Relaxed structures: Y2ScN3

Films of Y2ScN3 with (010) faces were cut to different thicknesses. Each has the bulk's composition, and bare surfaces. The in-plane lattice was held at the bulk's, and all atoms relaxed.

Y2ScN3 (Immm), relaxed in HSE06:
{"group": "Immm", "cell": {"a": 3.357, "b": 4.778, "c": 10.093}, "sites": [["N", "2d", 0, 0.5, 0], ["N", "4j", 0, 0.5, 0.3423], ["Sc", "2a", 0, 0, 0], ["Y", "4i", 0, 0, 0.3346]]}

Y2ScN3 (Immm), relaxed in r2SCAN+SOC:
{"group": "Immm", "cell": {"a": 3.367, "b": 4.789, "c": 10.121}, "sites": [["N", "2d", 0, 0.5, 0], ["N", "4j", 0, 0.5, 0.3423], ["Sc", "2a", 0, 0, 0], ["Y", "4i", 0, 0, 0.3346]]}

The (010) surface of Y2ScN3 (Immm), 4.8 Å film, relaxed in HSE06:
12
Lattice="10.0927 0 0 0 3.3569 0 0 0 15.3759" pbc="T T F"
N 0 0 6.531
Y 1.737 1.678 6.472
Y 8.356 1.678 6.472
N 3.45 0 6.648
N 6.642 0 6.648
Sc 5.046 1.678 6.745
Sc 0 0 8.631
N 1.596 1.678 8.728
N 8.497 1.678 8.728
N 5.046 1.678 8.845
Y 3.31 0 8.904
Y 6.783 0 8.904

The (010) surface of Y2ScN3 (Immm), 4.8 Å film, relaxed in PBEsol:
12
Lattice="10.0418 0 0 0 3.342 0 0 0 15.3759" pbc="T T F"
N 0 0 6.537
Y 1.73 1.671 6.473
Y 8.312 1.671 6.473
N 3.433 0 6.659
N 6.609 0 6.659
Sc 5.021 1.671 6.752
Sc 0 0 8.624
N 1.588 1.671 8.717
N 8.454 1.671 8.717
N 5.021 1.671 8.839
Y 3.291 0 8.903
Y 6.751 0 8.903

The (010) surface of Y2ScN3 (Immm), 4.8 Å film, relaxed in r2SCAN:
12
Lattice="10.121 0 0 0 3.3667 0 0 0 15.3759" pbc="T T F"
N 0 0 6.531
Y 1.743 1.683 6.466
Y 8.378 1.683 6.466
N 3.46 0 6.651
N 6.661 0 6.651
Sc 5.061 1.683 6.745
Sc 0 0 8.631
N 1.6 1.683 8.725
N 8.521 1.683 8.725
N 5.061 1.683 8.845
Y 3.318 0 8.909
Y 6.803 0 8.909

The (010) surface of Y2ScN3 (Immm), 4.8 Å film, relaxed in r2SCAN+SOC:
12
Lattice="10.1206 0 0 0 3.3666 0 0 0 15.3759" pbc="T T F"
N 0 0 6.531
Y 1.743 1.683 6.467
Y 8.378 1.683 6.467
N 3.46 0 6.65
N 6.661 0 6.65
Sc 5.06 1.683 6.745
Sc 0 0 8.631
N 1.6 1.683 8.725
N 8.52 1.683 8.725
N 5.06 1.683 8.845
Y 3.318 0 8.909
Y 6.803 0 8.909

The (010) surface of Y2ScN3 (Immm), 7.1 Å film, relaxed in HSE06:
18
Lattice="10.0927 0 0 0 3.3569 0 0 0 17.7518" pbc="T T F"
Y 1.7 1.678 6.521
Y 8.393 1.678 6.521
N 0 0 6.613
N 3.454 0 6.556
N 6.639 0 6.556
Sc 5.046 1.678 6.634
Sc 0 0 8.876
Y 3.355 0 8.876
Y 6.737 0 8.876
N 1.614 1.678 8.876
N 5.046 1.678 8.876
N 8.478 1.678 8.876
N 0 0 11.139
Sc 5.046 1.678 11.118
N 3.454 0 11.196
N 6.639 0 11.196
Y 1.7 1.678 11.23
Y 8.393 1.678 11.23

The (010) surface of Y2ScN3 (Immm), 7.1 Å film, relaxed in PBEsol:
18
Lattice="10.0418 0 0 0 3.342 0 0 0 17.7518" pbc="T T F"
Y 1.692 1.671 6.535
Y 8.349 1.671 6.535
N 0 0 6.634
N 3.436 0 6.57
N 6.605 0 6.57
Sc 5.021 1.671 6.649
Sc 0 0 8.876
Y 3.336 0 8.876
Y 6.705 0 8.876
N 1.607 1.671 8.876
N 5.021 1.671 8.876
N 8.435 1.671 8.876
N 0 0 11.117
Sc 5.021 1.671 11.103
N 3.436 0 11.182
N 6.605 0 11.182
Y 1.692 1.671 11.217
Y 8.349 1.671 11.217

The (010) surface of Y2ScN3 (Immm), 7.1 Å film, relaxed in r2SCAN:
18
Lattice="10.121 0 0 0 3.3667 0 0 0 17.7518" pbc="T T F"
Y 1.705 1.683 6.515
Y 8.416 1.683 6.515
N 0 0 6.614
N 3.463 0 6.554
N 6.658 0 6.554
Sc 5.061 1.683 6.629
Sc 0 0 8.876
Y 3.364 0 8.876
Y 6.757 0 8.876
N 1.619 1.683 8.876
N 5.061 1.683 8.876
N 8.502 1.683 8.876
N 0 0 11.138
Sc 5.061 1.683 11.123
N 3.463 0 11.197
N 6.658 0 11.197
Y 1.705 1.683 11.237
Y 8.416 1.683 11.237

The (010) surface of Y2ScN3 (Immm), 7.1 Å film, relaxed in r2SCAN+SOC:
18
Lattice="10.1206 0 0 0 3.3666 0 0 0 17.7518" pbc="T T F"
Y 1.705 1.683 6.515
Y 8.416 1.683 6.515
N 0 0 6.614
N 3.463 0 6.555
N 6.657 0 6.555
Sc 5.06 1.683 6.629
Sc 0 0 8.876
Y 3.364 0 8.876
Y 6.756 0 8.876
N 1.619 1.683 8.876
N 5.06 1.683 8.876
N 8.502 1.683 8.876
N 0 0 11.138
Sc 5.06 1.683 11.123
N 3.463 0 11.197
N 6.657 0 11.197
Y 1.705 1.683 11.237
Y 8.416 1.683 11.237

The (010) surface of Y2ScN3 (Immm), 9.5 Å film, relaxed in HSE06:
24
Lattice="10.0927 0 0 0 3.3569 0 0 0 20.1277" pbc="T T F"
Y 1.721 1.678 6.497
Y 8.371 1.678 6.497
N 0 0 6.596
N 3.453 0 6.57
N 6.64 0 6.57
Sc 5.046 1.678 6.653
Sc 0 0 8.772
N 1.608 1.678 8.818
N 8.485 1.678 8.818
Y 3.376 0 8.896
Y 6.717 0 8.896
N 5.046 1.678 8.854
Y 1.671 1.678 11.232
Y 8.422 1.678 11.232
N 0 0 11.274
N 3.438 0 11.309
N 6.654 0 11.309
Sc 5.046 1.678 11.355
Sc 0 0 13.475
N 5.046 1.678 13.531
Y 3.325 0 13.631
Y 6.768 0 13.631
N 1.593 1.678 13.558
N 8.5 1.678 13.558

The (010) surface of Y2ScN3 (Immm), 9.5 Å film, relaxed in PBEsol:
24
Lattice="10.0418 0 0 0 3.342 0 0 0 20.1277" pbc="T T F"
Y 1.713 1.671 6.512
Y 8.329 1.671 6.512
N 0 0 6.62
N 3.436 0 6.593
N 6.606 0 6.593
Sc 5.021 1.671 6.677
Sc 0 0 8.784
N 1.6 1.671 8.822
N 8.442 1.671 8.822
Y 3.356 0 8.906
Y 6.686 0 8.906
N 5.021 1.671 8.865
Y 1.665 1.671 11.222
Y 8.377 1.671 11.222
N 0 0 11.263
N 3.421 0 11.306
N 6.621 0 11.306
Sc 5.021 1.671 11.344
Sc 0 0 13.451
N 1.585 1.671 13.535
N 5.021 1.671 13.508
N 8.457 1.671 13.535
Y 3.308 0 13.615
Y 6.734 0 13.615

The (010) surface of Y2ScN3 (Immm), 9.5 Å film, relaxed in r2SCAN:
24
Lattice="10.121 0 0 0 3.3667 0 0 0 20.1277" pbc="T T F"
Y 1.727 1.683 6.486
Y 8.394 1.683 6.486
N 0 0 6.592
N 3.462 0 6.566
N 6.659 0 6.566
Sc 5.061 1.683 6.646
Sc 0 0 8.767
N 1.612 1.683 8.814
N 8.509 1.683 8.814
Y 3.385 0 8.895
Y 6.736 0 8.895
N 5.061 1.683 8.85
Y 1.675 1.683 11.233
Y 8.446 1.683 11.233
N 0 0 11.278
N 3.448 0 11.314
N 6.673 0 11.314
Sc 5.061 1.683 11.361
Sc 0 0 13.481
N 5.061 1.683 13.535
Y 3.333 0 13.642
Y 6.788 0 13.642
N 1.598 1.683 13.562
N 8.523 1.683 13.562

The (010) surface of Y2ScN3 (Immm), 9.5 Å film, relaxed in r2SCAN+SOC:
24
Lattice="10.1206 0 0 0 3.3666 0 0 0 20.1277" pbc="T T F"
Y 1.727 1.683 6.486
Y 8.394 1.683 6.486
N 0 0 6.593
N 3.462 0 6.567
N 6.659 0 6.567
Sc 5.06 1.683 6.647
Sc 0 0 8.767
N 1.612 1.683 8.814
N 5.06 1.683 8.85
N 8.508 1.683 8.814
Y 3.385 0 8.895
Y 6.735 0 8.895
Y 1.675 1.683 11.233
Y 8.446 1.683 11.233
N 0 0 11.278
N 3.448 0 11.313
N 6.673 0 11.313
Sc 5.06 1.683 11.361
Sc 0 0 13.481
N 5.06 1.683 13.535
Y 3.333 0 13.642
Y 6.787 0 13.642
N 1.598 1.683 13.561
N 8.522 1.683 13.561
